Crystal record: Ba3HfSn2O9 (P-3m1)

This crystal was built from SrSnO3 (Imma) by replacing Sr by Ba, then replacing 33.3% of the Sn by Ru in an ordered pattern, then replacing Ru by Hf.

How was it computed?
The geometry is from PBEsol (Quantum ESPRESSO, 80 Ry cutoff) under symmetry constraints. Single-point runs followed with r2SCAN (VASP) and PBE (VASP). Values from the machine-learned potential SevenNet-l3i5 follow a separate relaxation.

Computing times, on virtual CPUs of a shared server
Method | k-points | One run
PBEsol (Quantum ESPRESSO) | 7×7×5 | 3.5 min on 8 CPUs
PBE (VASP) | 7×7×5 | not given
r2SCAN (VASP) | 7×7×5 | not given
SevenNet-l3i5 | n/a | under 1 s on 1 CPU
One run is the wall time to compute the 15-atom cell from scratch, at fixed geometry with those k-points, plus any analysis of its bands, orbitals and charges, which differs between methods.

Where are the atoms?
The crystal is trigonal (P-3m1). Its primitive cell in extended XYZ format, in Å:
15
Lattice="2.924 -4.1351 2.924 0 0 -5.8479 5.8489 4.1358 0" pbc="T T T"
O 1.466 0 -1.458
O 4.382 0 1.458
O 7.311 0.001 -1.462
O 1.466 0 -4.39
O 4.382 0 -1.458
O 7.311 0.001 1.462
O 2.924 2.062 0
O 5.849 2.068 -2.924
O 2.925 -2.062 0
Ba 2.903 -2.082 -2.924
Ba 2.945 2.083 -2.924
Ba 5.849 2.068 0
Hf 2.924 0 0
Sn 5.839 -0.006 -2.924
Sn 0.009 0.007 -2.924

Hf has 6 O at 2.06 Å; Sn has 6 O at 2.07 Å.

What does the calculation predict?
Property | Method and value
Band gap (eV) | PBEsol gives 2.55, r2SCAN gives 3.29, PBE gives 2.64
Formation energy (eV/atom) | PBEsol gives −2.679, SevenNet-l3i5 gives −2.599
Volume per atom (Å³) | PBEsol gives 14.14, SevenNet-l3i5 gives 14.72
Bulk modulus (GPa) | SevenNet-l3i5 gives 147
Harmonic-mean electron mass (m_e) | PBE gives 0.299

In PBEsol the gap is indirect; the valence edge is mainly O p; the conduction edge is mainly Sn s and O s.

What is known of its stability?
At 0 K, SevenNet-l3i5 finds no imaginary vibration in a supercell of 60 atoms.